Crystal record: MgHg4STe4 (I-4m2)

The starting structure is that of MgHg4Te5 (I-4m2), with 1/5 of the Te replaced by S in one ordered arrangement.

How was it computed?
The geometry is from PBEsol (VASP, 450 eV cutoff) under symmetry constraints. Single-point runs followed with the hybrid HSE06 (VASP). Values from the machine-learned potential SevenNet-l3i5 and r2SCAN (VASP) follow a separate relaxation.

Computing times, on virtual CPUs of a shared Intel Xeon server
Method | k-points | One run
PBEsol (VASP) | 6×6×6 | 3.9 min on 1 CPU
r2SCAN (VASP) | 6×6×6 | 2.3 min on 4 CPUs
HSE06 (VASP) | 3×3×3 | 2.7 min on 16 CPUs
B3PW91 (VASP) | 3×3×3 | 2.2 min on 16 CPUs
SevenNet-l3i5 | n/a | under 1 s on 1 CPU
One run is the wall time to compute the 10-atom cell from scratch, at fixed geometry with those k-points, plus any analysis of its bands, orbitals and charges, which differs between methods.

Spin-orbit coupling is left out of the properties listed below, though the crystal holds Hg and Te. The formation energy's elemental references include the S8 molecule.

Where are the atoms?
data_MgHg4STe4
_symmetry_space_group_name_H-M 'I-4m2'
_symmetry_Int_Tables_number 119
_cell_length_a 4.532
_cell_length_b 4.532
_cell_length_c 31.559
_cell_angle_alpha 90
_cell_angle_beta 90
_cell_angle_gamma 90
loop_
_atom_site_label
_atom_site_fract_x
_atom_site_fract_y
_atom_site_fract_z
Mg1 0 0 0.5
S1 0 0.5 0.25
Te1 0.5 0 0.1563
Te2 0 0.5 0.051
Hg1 0 0 0.104
Hg2 0 0 0.2915

Mg has 4 Te at 2.78 Å.

What does the calculation predict?
Property | PBEsol | HSE06 | SevenNet-l3i5 | r2SCAN
Band gap (eV) | 0.00 | 0.57 | n/a | 0.11
Formation energy (eV/atom) | −0.263 | n/a | −0.285 | −0.344
Volume per atom (Å³) | 32.41 | n/a | 34.43 | 33.17
Bulk modulus (GPa) | 43 | n/a | n/a | 42
Shear modulus (GPa) | 13 | n/a | n/a | 13
Debye temperature from elasticity (K) | 143 | n/a | n/a | 142
Highest TO phonon at Γ (cm⁻¹) | 268 | n/a | 238 | 271

It has no band gap in PBEsol.

What is known of its stability?
At 0 K, PBEsol finds no imaginary vibration at the zone centre, though SevenNet-l3i5 finds a vibration that is very soft or unstable.